Relaxed structures: MnFe3CoNi11

A second Co atom was put on Ni sites at different distances from the first, in Co-doped MnFe3Ni12. All runs used one cell of 16 atoms, in which the atoms and the lattice relaxed.

MnFe3CoNi11 (P4/mmm), spin-polarized, relaxed in PBEsol:
{"group": "P4/mmm", "cell": {"a": 3.481, "c": 14.048}, "sites": [["Co", "1c", 0.5, 0.5, 0], ["Fe", "1b", 0, 0, 0.5], ["Fe", "2g", 0, 0, 0.2501], ["Mn", "1a", 0, 0, 0], ["Ni", "1d", 0.5, 0.5, 0.5], ["Ni", "2h", 0.5, 0.5, 0.2521], ["Ni", "4i", 0, 0.5, 0.1272], ["Ni", "4i", 0, 0.5, 0.3757]]}

MnFe3Co2Ni10 (Pmm2), close pair, spin-polarized, relaxed in PBEsol:
{"group": "Pmm2", "cell": {"a": 3.483, "b": 3.49, "c": 13.988}, "sites": [["Co", "1c", 0.5, 0, 0.1269], ["Co", "1d", 0.5, 0.5, 0.001], ["Fe", "1a", 0, 0, 0.2483], ["Fe", "1a", 0, 0, 0.4994], ["Fe", "1a", 0, 0, 0.7501], ["Mn", "1a", 0, 0, 0.0009], ["Ni", "1b", 0, 0.5, 0.1278], ["Ni", "1b", 0, 0.5, 0.375], ["Ni", "1b", 0, 0.5, 0.6243], ["Ni", "1b", 0, 0.5, 0.8735], ["Ni", "1c", 0.5, 0, 0.3756], ["Ni", "1c", 0.5, 0, 0.6244], ["Ni", "1c", 0.5, 0, 0.8734], ["Ni", "1d", 0.5, 0.5, 0.2512], ["Ni", "1d", 0.5, 0.5, 0.4998], ["Ni", "1d", 0.5, 0.5, 0.7483]]}

MnFe3Co2Ni10 (P4mm), middle pair, spin-polarized, relaxed in PBEsol:
{"group": "P4mm", "cell": {"a": 3.472, "c": 14.109}, "sites": [["Co", "1b", 0.5, 0.5, 0.2516], ["Co", "1b", 0.5, 0.5, 0.9992], ["Fe", "1a", 0, 0, 0.2499], ["Fe", "1a", 0, 0, 0.4998], ["Fe", "1a", 0, 0, 0.7499], ["Mn", "1a", 0, 0, 0.0002], ["Ni", "1b", 0.5, 0.5, 0.5013], ["Ni", "1b", 0.5, 0.5, 0.748], ["Ni", "2c", 0, 0.5, 0.1266], ["Ni", "2c", 0, 0.5, 0.376], ["Ni", "2c", 0, 0.5, 0.6246], ["Ni", "2c", 0, 0.5, 0.8728]]}

MnFe3Co2Ni10 (Pmm2), far pair, spin-polarized, relaxed in PBEsol:
{"group": "Pmm2", "cell": {"a": 3.47, "b": 3.499, "c": 14.008}, "sites": [["Co", "1c", 0.5, 0, 0.3758], ["Co", "1d", 0.5, 0.5, 0.0003], ["Fe", "1a", 0, 0, 0.2515], ["Fe", "1a", 0, 0, 0.4985], ["Fe", "1a", 0, 0, 0.7495], ["Mn", "1a", 0, 0, 0.0003], ["Ni", "1b", 0, 0.5, 0.1274], ["Ni", "1b", 0, 0.5, 0.3757], ["Ni", "1b", 0, 0.5, 0.6239], ["Ni", "1b", 0, 0.5, 0.8729], ["Ni", "1c", 0.5, 0, 0.1272], ["Ni", "1c", 0.5, 0, 0.6243], ["Ni", "1c", 0.5, 0, 0.8728], ["Ni", "1d", 0.5, 0.5, 0.2524], ["Ni", "1d", 0.5, 0.5, 0.4996], ["Ni", "1d", 0.5, 0.5, 0.7478]]}
